Crystal record: RbIn2TlSe4 (P-6m2)

RbIn2TlSe4 was built from RbY2TlSe4 (P-6m2) by replacing Y by In.

Structure relaxed by r2SCAN in our DFT code. Also run on that structure: the hybrid HSE06 (VASP) and PBEsol+SOC (VASP). Relaxed separately: PBEsol (our DFT code).

Computing times, on virtual CPUs of a shared AMD EPYC server
Method | k-points | One run
r2SCAN (our DFT code) | 7×7×2 | 51 s on 1 CPU
PBEsol (our DFT code) | 7×7×2 | 27 s on 1 CPU
PBEsol+SOC (VASP) | 7×7×2 | not given
TASK (GPAW) | 7×7×2 | not given
MS2 (GPAW) | 7×7×2 | not given
revPBE0 (our DFT code) | 4×4×1 | 42 s on 1 CPU
HSE06 (VASP) | 4×4×1 | not given
One run is the wall time to compute the 8-atom cell from scratch, at fixed geometry with those k-points, plus any analysis of its bands, orbitals and charges, which differs between methods.

The crystal is hexagonal, P-6m2 (No. 187), with a = 4.069 Å, c = 15.628 Å. Its sites are Se 2i (2/3, 1/3, 0.3520), 2g (0, 0, 0.1587); Rb 1e (2/3, 1/3, 0); In 2h (1/3, 2/3, 0.2551); Tl 1b (0, 0, 1/2). Rb has 6 Se at 3.42 Å; Tl has 6 Se at 3.30 Å; In has 6 Se at 2.79 to 2.80 Å.

Property | Method and value
Band gap (eV) | r2SCAN gives 1.09, HSE06 gives 1.39, PBEsol gives 0.54, PBEsol+SOC gives 0.56
Formation energy (eV/atom) | r2SCAN gives −0.841, PBEsol gives −0.657
Volume per atom (Å³) | r2SCAN gives 28.01, PBEsol gives 27.15
Mean static permittivity | r2SCAN gives 18.7
Bulk modulus (GPa) | PBEsol gives 43
Harmonic-mean electron mass (m_e) | r2SCAN gives 0.309, PBEsol gives 0.280
Harmonic-mean hole mass (m_e) | r2SCAN gives 0.79, PBEsol gives 0.69
Mean electronic permittivity | r2SCAN gives 7.68
Shear modulus (GPa) | PBEsol gives 20

In r2SCAN the gap is indirect; the valence edge is mainly Se p; the conduction edge is mainly In s, Se p and Tl p. revPBE0 typically makes a semiconductor's gap 0.6 eV too wide. The hybrid revPBE0 in our DFT code disagrees on the band gap, giving 1.99 eV.

At 0 K, r2SCAN finds no imaginary vibration at the zone centre.